Relaxed structures: YIr2

The amount of Zr in YIr2 was varied, by putting it in place of one Y atom in cells of 24 and 12 atoms. In each cell the atoms and the lattice relaxed.

YIr2 (Fd-3m), relaxed in optB86b-vdW (VASP):
{"group": "Fd-3m", "origin": 2, "cell": {"a": 7.542}, "sites": [["Ir", "16c", 0, 0, 0], ["Y", "8b", 0.125, 0.125, 0.625]]}

Zr substituting for Y in YIr2 (Fd-3m), 12.5% Zr, relaxed in r2SCAN (VASP):
{"group": "P-43m", "cell": {"a": 7.529}, "sites": [["Ir", "4e", 0.3747, 0.3747, 0.3747], ["Ir", "12i", 0.1227, 0.1227, 0.3705], ["Y", "3c", 0, 0.5, 0.5], ["Y", "4e", 0.2499, 0.2499, 0.7501], ["Zr", "1a", 0, 0, 0]]}

Zr substituting for Y in YIr2 (Fd-3m), 12.5% Zr, relaxed in PBEsol (Quantum ESPRESSO):
{"group": "P-43m", "cell": {"a": 7.475}, "sites": [["Ir", "4e", 0.3747, 0.3747, 0.3747], ["Ir", "12i", 0.1228, 0.1228, 0.3707], ["Y", "3c", 0, 0.5, 0.5], ["Y", "4e", 0.2499, 0.2499, 0.7501], ["Zr", "1a", 0, 0, 0]]}

Zr substituting for Y in YIr2 (Fd-3m), 25% Zr, relaxed in r2SCAN (VASP):
{"group": "P-4m2", "cell": {"a": 5.313, "c": 7.502}, "sites": [["Ir", "4j", 0, 0.2458, 0.3702], ["Ir", "4k", 0.2459, 0.5, 0.1202], ["Y", "1c", 0.5, 0.5, 0.5], ["Y", "2g", 0, 0.5, 0.7502], ["Zr", "1a", 0, 0, 0]]}

Zr substituting for Y in YIr2 (Fd-3m), 25% Zr, relaxed in PBEsol (Quantum ESPRESSO):
{"group": "P-4m2", "cell": {"a": 5.275, "c": 7.448}, "sites": [["Ir", "4j", 0, 0.246, 0.3704], ["Ir", "4k", 0.2461, 0.5, 0.1205], ["Y", "1c", 0.5, 0.5, 0.5], ["Y", "2g", 0, 0.5, 0.7502], ["Zr", "1a", 0, 0, 0]]}

Zr substituting for Y in YIr2 (Fd-3m), 25% Zr, relaxed in optB86b-vdW (VASP):
{"group": "P-4m2", "cell": {"a": 5.309, "c": 7.497}, "sites": [["Ir", "4j", 0, 0.2462, 0.3705], ["Ir", "4k", 0.2462, 0.5, 0.1206], ["Y", "1c", 0.5, 0.5, 0.5], ["Y", "2g", 0, 0.5, 0.7504], ["Zr", "1a", 0, 0, 0]]}
